Crystal record: Mg2Ge3 (Pnnm)

This crystal was modelled from Mg2C3 (Pnnm) by replacing C by Ge.

How was it computed?
Our DFT code relaxed the cell in r2SCAN, with our DFT code's soft PAW datasets, plane waves to 500 eV, Gaussian smearing of 0.1 eV. A copy was also relaxed with PBEsol (Quantum ESPRESSO) and the machine-learned potential PET-OMat-S.

Computing times, on virtual CPUs of a shared AMD EPYC server
Method | k-points | One run
r2SCAN (our DFT code) | 5×4×8 | 62 s on 1 CPU
r2SCAN (VASP) | 5×4×8 | not given
PBEsol (Quantum ESPRESSO) | 5×4×8 | not given
TPSS (VASP) | 5×4×8 | not given
rMS-RPBEl (VASP) | 5×4×8 | not given
HSE06 (our DFT code) | 3×3×4 | 49 s on 2 CPUs
HISS (our DFT code) | 3×3×4 | 53 s on 2 CPUs
PET-OMat-S | n/a | under 1 s on 1 CPU
One run is the wall time to compute the 10-atom cell from scratch, at fixed geometry with those k-points, plus any analysis of its bands, orbitals and charges, which differs between methods.

An atom moved by 1.3 Å as the cell relaxed, so its bonds may not be those that it was built with. The cell's proportions changed by 62% as it relaxed. A machine-learned potential finds that this structure, once disturbed, distorts and gains at least 39 meV per atom. The density of states is a broadened average over interpolated bands, and can be 20% or more from the value at the Fermi level itself.

Where are the atoms?
The crystal is orthorhombic (Pnnm). Its primitive cell in extended XYZ format, in Å:
10
Lattice="7.5144 0 0 0 5.6479 0 0 0 4.8842" pbc="T T T"
Ge 0 0 0
Ge 3.757 2.824 2.442
Ge 2.846 4.778 0
Ge 4.669 0.87 0
Ge 6.603 3.693 2.442
Ge 0.912 1.954 2.442
Mg 2.157 2.042 0
Mg 5.357 3.606 0
Mg 5.914 0.782 2.442
Mg 1.6 4.866 2.442

What is known of its stability?
At 0 K, PET-OMat-S finds it unstable, with imaginary vibration at the zone centre (down to 74i cm⁻¹). In r2SCAN it is unstable against its elements.

What does the calculation predict?
Method | Formation energy (eV/atom) | Volume per atom (Å³) | Bulk modulus (GPa) | Density of states at E_F (states/eV per atom)
r2SCAN | 0.105 | 20.73 | n/a | 0.30
PBEsol | 0.032 | 20.51 | n/a | 0.34
PET-OMat-S | 0.030 | 21.25 | 50 | n/a

It has no band gap in r2SCAN, and the states at the Fermi level are mainly Ge p. Local-orbital rev-vdW-DF2 in the program CP2K has no result, as its relaxation didn't settle in 14 steps.